Relaxed structures: WSe2

In a sheet of WSe2, every Se atom was replaced by S or Te. Each began in the structure of WSe2, and the atoms and the in-plane lattice relaxed within its symmetry.

A sheet of WS2, held on the lattice of WSe2, relaxed in r2SCAN (VASP):
3
Lattice="3.3164 0 0 -1.6582 2.8721 0 0 0 16.3726" pbc="T T F"
S 1.658 0.957 6.669
W 0 1.915 8.186
S 1.658 0.957 9.704
